Relaxed structures: Pd6Ge2Si

In Pd6Ge2Si, every Pd atom was replaced by Ru or Pt. Each began in the structure of Pd6Ge2Si, and the atoms and the lattice relaxed within its symmetry.

Ru6Ge2Si (P-6), held on the lattice of Pd6Ge2Si, spin-polarized, relaxed in PBEsol (VASP):
{"group": "P-6", "cell": {"a": 6.609, "c": 3.451}, "sites": [["Ge", "1c", "1/3", "2/3", 0], ["Ge", "1f", "2/3", "1/3", 0.5], ["Ru", "3j", 0.4135, 0.0653, 0], ["Ru", "3k", 0.0419, 0.7677, 0.5], ["Si", "1a", 0, 0, 0]]}
